Crystal record: CoAuCuIn3 (P-3m1)

CoAuCuIn3 was modelled from CoAuCuSn3 (P-3m1; itself made from SnCu by substitution) by replacing Sn by In.

VASP relaxed the cell in r2SCAN, with PBE PAW potentials (Co, Cu, In_d, Au), a 500 eV cutoff, Gaussian smearing of 0.1 eV. That geometry also served for SG4 (VASP). A copy was also relaxed with PBEsol (VASP) and the machine-learned potential MACE-MPA-0.

Computing times, on virtual CPUs of a shared Intel Xeon server
Method | k-points | One run
r2SCAN (VASP) | 8×8×2 | not given
r2SCAN (GPAW) | 8×8×2 | 11 min on 8 CPUs
PBEsol (VASP) | 8×8×2 | not given
SG4 (VASP) | 8×8×2 | not given
MACE-MPA-0 | n/a | under 1 s on 1 CPU
One run is the wall time to compute the 12-atom cell from scratch, at fixed geometry with those k-points, plus any analysis of its bands, orbitals and charges, which differs between methods.

The properties listed below are for a state with no moment on Co. SG4 is a GGA for solids, built on the semiclassical atom's expansion to fourth order. The density of states is a broadened average over interpolated bands, and can be 20% or more from the value at the Fermi level itself.

{"space_group": "P-3m1 (No. 164)", "abc_angstrom": [4.184, 4.184, 15.335], "angles": [90, 90, 120], "sites": [["Co", "2c", 0, 0, 0.1706], ["Cu", "2c", 0, 0, 0.3274], ["In", "2d", 0.6667, 0.3333, 0.1027], ["In", "2d", 0.3333, 0.6667, 0.2416], ["In", "2d", 0.6667, 0.3333, 0.4039], ["Au", "1a", 0, 0, 0], ["Au", "1b", 0, 0, 0.5]]}

Formation energy (eV/atom): r2SCAN gives 0.012, PBEsol gives 0.004, MACE-MPA-0 gives 0.004
Volume per atom (Å³): r2SCAN gives 19.37, PBEsol gives 18.97, MACE-MPA-0 gives 20.09
Bulk modulus (GPa): MACE-MPA-0 gives 74
Density of states within 0.4 eV of E_F (states/eV per atom): r2SCAN gives 0.57, PBEsol gives 0.61, SG4 gives 0.62

It has no band gap in r2SCAN.

At 0 K, MACE-MPA-0 finds no imaginary vibration in a supercell of 48 atoms.